Relaxed structures: MgSnSi2O6

One point defect at a time was put into a sheet of MgSnSi2O6: O vacancy (next to 1 Mg and 2 Si); Si vacancy; Mg-on-Si antisite. The perfect cell has 30 atoms. Its lattice was held, and the atoms relaxed.

A sheet of MgSnSi2O6, relaxed in r2SCAN (VASP):
30
Lattice="7.1395 4.122 0 -7.1395 4.122 0 0 0 16.7114" pbc="T T F"
Sn -4.76 2.748 6.466
Sn 0 2.748 6.466
Sn 4.76 2.748 6.466
O 0.865 1.25 7.716
O -1.73 2.748 7.716
O 3.03 2.748 7.716
O -3.895 4.246 7.716
O 0.865 4.246 7.716
O 5.625 4.246 7.716
O -1.515 5.372 7.716
O 3.245 5.372 7.716
O 0.65 6.87 7.716
Si 0 0 8.705
Si -2.38 1.374 8.705
Si 2.38 1.374 8.705
Si -2.38 4.122 8.705
Si 2.38 4.122 8.705
Si 0 5.496 8.705
O -0.922 1.151 9.674
O -2.915 2.748 9.674
O 1.845 2.748 9.674
O -5.682 4.345 9.674
O -0.922 4.345 9.674
O 3.837 4.345 9.674
O -3.302 5.273 9.674
O 1.458 5.273 9.674
O -0.535 6.87 9.674
Mg -4.76 2.748 10.057
Mg 0 2.748 10.057
Mg 4.76 2.748 10.057

A sheet of MgSnSi2O6, relaxed in PBEsol (GPAW):
30
Lattice="7.1879 4.1499 0 -7.1879 4.1499 0 0 0 16.7114" pbc="T T F"
Sn -4.792 2.767 6.475
Sn 0 2.767 6.475
Sn 4.792 2.767 6.475
O 0.87 1.259 7.708
O -1.741 2.767 7.708
O 3.051 2.767 7.708
O -3.922 4.274 7.708
O 0.87 4.274 7.708
O 5.662 4.274 7.708
O -1.526 5.409 7.708
O 3.266 5.409 7.708
O 0.655 6.917 7.708
Si 0 0 8.708
Si -2.396 1.383 8.708
Si 2.396 1.383 8.708
Si -2.396 4.15 8.708
Si 2.396 4.15 8.708
Si 0 5.533 8.708
O -0.933 1.151 9.688
O -2.927 2.767 9.688
O 1.865 2.767 9.688
O -5.724 4.382 9.688
O -0.933 4.382 9.688
O 3.859 4.382 9.688
O -3.329 5.301 9.688
O 1.463 5.301 9.688
O -0.531 6.917 9.688
Mg -4.792 2.767 10.027
Mg 0 2.767 10.027
Mg 4.792 2.767 10.027

A neutral O vacancy (next to 1 Mg and 2 Si) in a sheet of MgSnSi2O6, 30-atom cell, relaxed in r2SCAN (VASP):
29
Lattice="7.1395 4.122 0 -7.1395 4.122 0 0 0 16.7114" pbc="T T F"
Sn 4.794 2.807 6.441
Sn -0.008 2.734 6.49
Sn 2.348 6.816 6.45
O 0.892 1.252 7.737
O -1.741 2.772 7.737
O 3.063 2.761 7.704
O -3.903 4.232 7.651
O 5.648 4.287 7.713
O -1.521 5.407 7.704
O 3.237 5.375 7.742
O 0.657 6.865 7.742
O 0.849 4.219 7.771
Si 0.006 0.019 8.737
Si -2.366 1.389 8.737
Si 2.405 4.121 8.724
Si -2.437 4.153 8.684
Si -4.704 5.462 8.684
Si -0.013 5.518 8.724
O -0.888 1.21 9.675
O 1.921 2.72 9.693
O -2.953 2.781 9.687
O -5.635 4.329 9.687
O 3.881 4.318 9.672
O -0.984 4.398 9.693
O 1.439 5.241 9.716
O -0.581 6.894 9.672
Mg -2.509 6.647 9.833
Mg 0.044 2.824 10
Mg 2.358 6.832 10.128

A neutral O vacancy (next to 1 Mg and 2 Si) in a sheet of MgSnSi2O6, 30-atom cell, relaxed in PBEsol (GPAW):
29
Lattice="7.1879 4.1499 0 -7.1879 4.1499 0 0 0 16.7114" pbc="T T F"
Sn -0.01 2.749 6.497
Sn 4.829 2.83 6.451
Sn 2.361 6.856 6.456
O -3.931 4.258 7.63
O 0.897 1.264 7.733
O -1.75 2.792 7.733
O 3.081 2.781 7.69
O 5.69 4.322 7.704
O -1.528 5.442 7.69
O 3.256 5.414 7.74
O 0.665 6.91 7.74
O 0.848 4.236 7.775
Si 0.007 0.022 8.743
Si -2.381 1.4 8.743
Si 2.424 4.146 8.728
Si -2.458 4.185 8.683
Si -4.73 5.497 8.683
Si -0.018 5.556 8.728
O -0.895 1.216 9.691
O 1.952 2.733 9.711
O -2.968 2.803 9.699
O 3.908 4.35 9.686
O -5.672 4.365 9.699
O -1.005 4.441 9.711
O 1.441 5.262 9.734
O -0.583 6.943 9.686
Mg -2.527 6.689 9.825
Mg 0.05 2.852 9.943
Mg 2.37 6.872 10.094

A neutral Mg-on-Si antisite in a sheet of MgSnSi2O6, 30-atom cell, spin-polarized, relaxed in r2SCAN (VASP):
30
Lattice="7.1395 4.122 0 -7.1395 4.122 0 0 0 16.7114" pbc="T T F"
Sn 0.04 2.739 6.6
Sn -4.772 2.787 6.6
Sn -2.408 6.839 6.6
O 0.731 1.161 7.615
O 3.02 2.909 7.615
O -3.751 4.174 7.615
O -1.69 2.714 7.681
O 5.575 4.229 7.681
O 0.894 4.296 7.664
O -1.487 5.322 7.664
O 3.255 5.424 7.681
O 0.593 6.87 7.664
Si -2.38 1.374 8.677
Mg 2.38 1.374 8.71
Si -2.342 4.099 8.726
Si 7.101 4.1 8.726
Si 2.38 4.166 8.726
Si 0 5.496 8.706
O -0.963 1.138 9.639
O -2.884 2.719 9.639
O -0.808 4.243 9.591
O 3.846 4.387 9.639
O 1.489 5.422 9.591
O -0.681 6.822 9.591
O 1.869 2.942 9.769
O -5.862 4.269 9.769
O -3.146 5.154 9.769
Mg 0.073 2.64 10.122
Mg 4.63 2.739 10.122
Mg -4.702 2.865 10.122

A neutral Mg-on-Si antisite in a sheet of MgSnSi2O6, 30-atom cell, spin-polarized, relaxed in PBEsol (GPAW):
30
Lattice="7.1879 4.1499 0 -7.1879 4.1499 0 0 0 16.7114" pbc="T T F"
Sn -4.804 2.805 6.604
Sn 0.039 2.758 6.604
Sn -2.423 6.887 6.604
O 0.733 1.174 7.612
O 3.046 2.928 7.612
O -3.779 4.198 7.612
O -1.7 2.732 7.676
O 0.902 4.325 7.655
O 5.612 4.257 7.676
O -1.497 5.356 7.655
O 3.276 5.461 7.676
O 0.595 6.918 7.655
Si -2.396 1.383 8.68
Mg 2.396 1.383 8.703
Si -2.355 4.125 8.725
Si 7.146 4.127 8.725
Si 2.397 4.198 8.725
Si 0 5.533 8.703
O -0.814 4.276 9.603
O 1.496 5.457 9.603
O -0.682 6.867 9.603
O -0.975 1.135 9.658
O -2.892 2.738 9.658
O 3.867 4.426 9.658
O 1.893 2.96 9.78
O -5.906 4.31 9.78
O -3.175 5.18 9.78
Mg 0.078 2.653 10.096
Mg 4.654 2.756 10.096
Mg -4.732 2.891 10.096
